Relaxed structures: Au2Cu2In

In Au2Cu2In, every Cu atom was replaced by Pd or Ag. Each began in the structure of Au2Cu2In, and the atoms and the lattice relaxed within its symmetry.

Au2Cu2In (C2/m), relaxed in PBEsol (our DFT code):
{"group": "C2/m", "cell": {"a": 8.563, "b": 4.081, "c": 5.983, "beta": 131.98}, "sites": [["Au", "4i", 0.2081, 0, 0.6294], ["Cu", "4i", 0.0897, 0.5, 0.7772], ["In", "2a", 0, 0, 0]]}

Au2Cu2In (C2/m), relaxed in r2SCAN+SOC (our DFT code):
{"group": "C2/m", "cell": {"a": 8.639, "b": 4.094, "c": 6.032, "beta": 132.28}, "sites": [["Au", "4i", 0.2079, 0, 0.63], ["Cu", "4i", 0.0896, 0.5, 0.7772], ["In", "2a", 0, 0, 0]]}

Au2Cu2In (C2/m), relaxed in rMS-RPBEl (VASP):
{"group": "C2/m", "cell": {"a": 8.6, "b": 4.102, "c": 6.013, "beta": 132.09}, "sites": [["Au", "4i", 0.2075, 0, 0.6275], ["Cu", "4i", 0.0912, 0.5, 0.7786], ["In", "2a", 0, 0, 0]]}

Au2Cu2In (C2/m), relaxed in HSE06 (our DFT code):
{"group": "C2/m", "cell": {"a": 8.764, "b": 4.094, "c": 6.103, "beta": 132.58}, "sites": [["Au", "4i", 0.2066, 0, 0.6264], ["Cu", "4i", 0.0903, 0.5, 0.7793], ["In", "2a", 0, 0, 0]]}

Au2Pd2In (C2/m), relaxed in PBEsol (our DFT code):
{"group": "C2/m", "cell": {"a": 8.772, "b": 4.072, "c": 6.224, "beta": 132.19}, "sites": [["Au", "4i", 0.1957, 0, 0.6005], ["In", "2a", 0, 0, 0], ["Pd", "4i", 0.0979, 0.5, 0.8034]]}

Au2Pd2In (C2/m), relaxed in r2SCAN+SOC (our DFT code):
{"group": "C2/m", "cell": {"a": 8.819, "b": 4.097, "c": 6.266, "beta": 132.06}, "sites": [["Au", "4i", 0.1952, 0, 0.5996], ["In", "2a", 0, 0, 0], ["Pd", "4i", 0.0978, 0.5, 0.8053]]}

Au2Pd2In (C2/m), relaxed in HSE06 (our DFT code):
{"group": "C2/m", "cell": {"a": 8.678, "b": 4.143, "c": 6.159, "beta": 130.06}, "sites": [["Au", "4i", 0.1949, 0, 0.5987], ["In", "2a", 0, 0, 0], ["Pd", "4i", 0.0982, 0.5, 0.8082]]}

Au2Ag2In (C2/m), relaxed in PBEsol (our DFT code):
{"group": "C2/m", "cell": {"a": 9.099, "b": 4.117, "c": 6.445, "beta": 133.23}, "sites": [["Ag", "4i", 0.1955, 0, 0.5935], ["Au", "4i", 0.099, 0.5, 0.7986], ["In", "2a", 0, 0, 0]]}

Au2Ag2In (C2/m), relaxed in r2SCAN+SOC (our DFT code):
{"group": "C2/m", "cell": {"a": 9.136, "b": 4.16, "c": 6.476, "beta": 132.88}, "sites": [["Ag", "4i", 0.1953, 0, 0.5932], ["Au", "4i", 0.0991, 0.5, 0.7993], ["In", "2a", 0, 0, 0]]}

Au2Ag2In (C2/m), relaxed in rMS-RPBEl (VASP):
{"group": "C2/m", "cell": {"a": 9.148, "b": 4.147, "c": 6.48, "beta": 133.12}, "sites": [["Ag", "4i", 0.1957, 0, 0.5941], ["Au", "4i", 0.0995, 0.5, 0.7992], ["In", "2a", 0, 0, 0]]}

Au2Ag2In (C2/m), relaxed in HSE06 (our DFT code):
{"group": "C2/m", "cell": {"a": 8.939, "b": 4.299, "c": 6.302, "beta": 130.92}, "sites": [["Ag", "4i", 0.1968, 0, 0.596], ["Au", "4i", 0.0993, 0.5, 0.7987], ["In", "2a", 0, 0, 0]]}

Au2Pd2In (C2/m), held on the lattice of Au2Cu2In, relaxed in r2SCAN (our DFT code):
{"group": "C2/m", "cell": {"a": 8.657, "b": 4.103, "c": 6.038, "beta": 132.22}, "sites": [["Au", "4i", 0.1961, 0, 0.5994], ["In", "2a", 0, 0, 0], ["Pd", "4i", 0.099, 0.5, 0.8035]]}

Au2Pd2In (C2/m), held on the lattice of Au2Cu2In, relaxed in PBEsol (our DFT code):
{"group": "C2/m", "cell": {"a": 8.563, "b": 4.081, "c": 5.983, "beta": 131.99}, "sites": [["Au", "4i", 0.1963, 0, 0.5995], ["In", "2a", 0, 0, 0], ["Pd", "4i", 0.099, 0.5, 0.8025]]}

Au2Pd2In (C2/m), held on the lattice of Au2Cu2In, relaxed in r2SCAN+SOC (our DFT code):
{"group": "C2/m", "cell": {"a": 8.64, "b": 4.094, "c": 6.033, "beta": 132.29}, "sites": [["Au", "4i", 0.1959, 0, 0.5989], ["In", "2a", 0, 0, 0], ["Pd", "4i", 0.0989, 0.5, 0.8033]]}

Au2Pd2In (C2/m), held on the lattice of Au2Cu2In, relaxed in HSE06 (our DFT code):
{"group": "C2/m", "cell": {"a": 8.765, "b": 4.093, "c": 6.105, "beta": 132.59}, "sites": [["Au", "4i", 0.1952, 0, 0.5987], ["In", "2a", 0, 0, 0], ["Pd", "4i", 0.098, 0.5, 0.8043]]}
